Relaxed structures: RuNiSi2

A uniaxial stress strained RuNiSi2 along [001]. Positive strain is tensile. The atoms and the rest of the lattice relaxed, so that the only stress is the imposed one.

RuNiSi2 (P21), -1.6% uniaxial strain along [001], relaxed in PBEsol (VASP):
{"group": "P2_1", "cell": {"a": 4.487, "b": 4.631, "c": 4.579, "beta": 90.2}, "sites": [["Ni", "2a", 0.146, 0.1458, 0.9009], ["Ru", "2a", 0.3487, 0.8548, 0.3787], ["Si", "2a", 0.1522, 0.3423, 0.4062], ["Si", "2a", 0.3319, 0.6571, 0.9014]]}

RuNiSi2 (P21), -0.8% uniaxial strain along [001], relaxed in PBEsol (VASP):
{"group": "P2_1", "cell": {"a": 4.523, "b": 4.616, "c": 4.569, "beta": 90.12}, "sites": [["Ni", "2a", 0.1455, 0.1463, 0.9004], ["Ru", "2a", 0.3482, 0.8546, 0.3789], ["Si", "2a", 0.1524, 0.3425, 0.4067], ["Si", "2a", 0.3314, 0.6566, 0.9011]]}

RuNiSi2 (P21), +0.8% uniaxial strain along [001], relaxed in PBEsol (VASP):
{"group": "P2_1", "cell": {"a": 4.55, "b": 4.589, "c": 4.596, "beta": 90.07}, "sites": [["Ni", "2a", 0.1007, 0.147, 0.1441], ["Ru", "2a", 0.3793, 0.3543, 0.6527], ["Si", "2a", 0.0996, 0.6558, 0.3305], ["Si", "2a", 0.4073, 0.8429, 0.8473]]}

RuNiSi2 (P21), +1.6% uniaxial strain along [001], relaxed in PBEsol (VASP):
{"group": "P2_1", "cell": {"a": 4.542, "b": 4.575, "c": 4.633, "beta": 90.18}, "sites": [["Ni", "2a", 0.1013, 0.1473, 0.1432], ["Ru", "2a", 0.3794, 0.3542, 0.6531], ["Si", "2a", 0.1, 0.6554, 0.3302], ["Si", "2a", 0.4075, 0.8431, 0.8472]]}

RuNiSi2 (P21), +1.6% uniaxial strain along [001], other dimensions held, relaxed in PBEsol (VASP):
{"group": "P2_1", "cell": {"a": 4.559, "b": 4.602, "c": 4.633, "beta": 90.03}, "sites": [["Ni", "2a", 0.1015, 0.3533, 0.8573], ["Ru", "2a", 0.3788, 0.1453, 0.3474], ["Si", "2a", 0.0999, 0.8441, 0.6695], ["Si", "2a", 0.408, 0.6573, 0.1529]]}
